Relaxed structures: Pb2ZrTiO6

In Pb2ZrTiO6, one O atom in 18 (next to 1 Zr) was replaced by N, F or Cl. All runs used one cell of 30 atoms, in which the atoms and the lattice relaxed.

N substituting for O (next to 1 Zr) in Pb2ZrTiO6 (P4mm), 1 in 18, spin-polarized, relaxed in PBEsol:
30
Lattice="5.5887 -0.0032 4.3581 -0.0032 5.5887 4.3581 -5.5928 -5.5928 4.3666" pbc="T T T"
Ti 0.012 0.012 1.825
O -1.354 -1.354 2.172
O 1.354 1.354 2.288
Pb 2.801 0.001 3.789
Pb 0.001 2.801 3.789
N -2.808 -2.808 4.226
O -5.533 -5.533 4.438
O -0.053 -0.053 4.394
Ti -0.013 -0.013 6.146
Zr 2.78 2.78 6.242
Zr -2.775 -2.775 6.306
O -1.346 -4.252 6.636
O 1.343 -1.36 6.553
O -4.252 -1.346 6.636
O -1.341 -1.341 6.63
O -1.36 1.343 6.553
O 1.329 1.329 6.578
O 4.241 1.342 6.607
O 1.342 4.241 6.607
O 4.234 4.234 6.628
Pb 2.79 -0.086 8.127
Pb -0.086 2.79 8.127
Pb 0.115 -2.795 8.177
Pb -2.795 0.115 8.177
O 2.776 2.776 8.547
O -2.811 -2.811 8.635
O -0.019 -0.019 8.796
Zr 2.783 2.783 10.52
Ti -0.011 -0.011 10.551
O 1.344 1.344 10.925

F substituting for O (next to 1 Zr) in Pb2ZrTiO6 (P4mm), 1 in 18, relaxed in PBEsol:
30
Lattice="5.6542 0.0013 4.2976 0.0013 5.6542 4.2976 -5.6539 -5.6539 4.2956" pbc="T T T"
Ti -0.012 -0.012 1.786
O 1.359 1.359 2.137
O -1.39 -1.39 2.25
Pb 2.826 -0.055 3.714
Pb -0.055 2.826 3.714
F -2.821 -2.821 4.225
O 0.024 0.024 4.367
Ti 0.005 0.005 6.12
Zr 2.829 2.829 6.14
Zr -2.841 -2.841 6.348
O -1.357 -4.269 6.479
O -4.269 -1.357 6.479
O -1.368 -1.368 6.5
O 1.391 -1.382 6.53
O -1.382 1.391 6.53
O 1.378 1.378 6.52
O 4.266 1.36 6.491
O 1.36 4.266 6.491
Pb 0.001 -2.816 8.009
Pb -2.816 0.001 8.009
Pb 2.828 0.039 8.004
Pb 0.039 2.828 8.004
O -2.836 -2.836 8.437
O 2.848 2.848 8.427
O 0.016 0.016 8.639
O 5.609 5.609 8.626
Ti 0.012 0.012 10.395
Zr 2.835 2.835 10.374
O -1.373 -1.373 10.762
O 1.399 1.399 10.845

Cl substituting for O (next to 1 Zr) in Pb2ZrTiO6 (P4mm), 1 in 18, spin-polarized, relaxed in PBEsol:
30
Lattice="5.5974 -0.0187 4.6061 -0.0187 5.5974 4.6061 -5.629 -5.629 4.6735" pbc="T T T"
O 0.019 0.019 0.154
Ti -0.009 -0.009 1.889
O -1.391 -1.391 2.281
O 1.326 1.326 2.485
Pb 2.821 -0.147 3.954
Pb -0.147 2.821 3.954
Cl -2.734 -2.734 4.662
O -0.136 -0.136 4.723
Ti -0.06 -0.06 6.456
Zr 2.783 2.783 6.534
O 1.342 -1.416 6.934
O -1.416 1.342 6.934
O 1.329 1.329 6.888
O 4.223 1.353 6.976
O 1.353 4.223 6.976
O 4.215 4.215 7.047
O -1.377 -1.377 7.127
O -1.378 -4.301 7.153
Zr -2.865 -2.865 7.181
O -4.301 -1.378 7.153
Pb 2.78 0.049 8.42
Pb 0.049 2.78 8.42
Pb 0.031 -2.782 8.551
Pb -2.782 0.031 8.551
O 2.756 2.756 9.011
O -2.801 -2.801 9.226
O -0.039 -0.039 9.473
Zr 2.759 2.759 10.976
Ti -0.019 -0.019 11.213
O 1.355 1.355 11.636
